Relaxed structures: Zn2SnO4

In Zn2SnO4, every Sn atom was replaced by Ge, Hf or Pb. Each began in the structure of Zn2SnO4, and the atoms and the lattice relaxed within its symmetry.

Zn2GeO4 (Fd-3m), relaxed in PBE (GPAW):
{"group": "Fd-3m", "origin": 2, "cell": {"a": 8.455}, "sites": [["Ge", "8a", 0.125, 0.125, 0.125], ["O", "32e", 0.0008, 0.0008, 0.2492], ["Zn", "16d", 0, 0, 0.5]]}

Zn2GeO4 (Fd-3m), held on the lattice of Zn2SnO4, relaxed in PBE (GPAW):
{"group": "Fd-3m", "origin": 2, "cell": {"a": 8.745}, "sites": [["Ge", "8a", 0.125, 0.125, 0.125], ["O", "32e", 0.0021, 0.0021, 0.2479], ["Zn", "16d", 0, 0, 0.5]]}
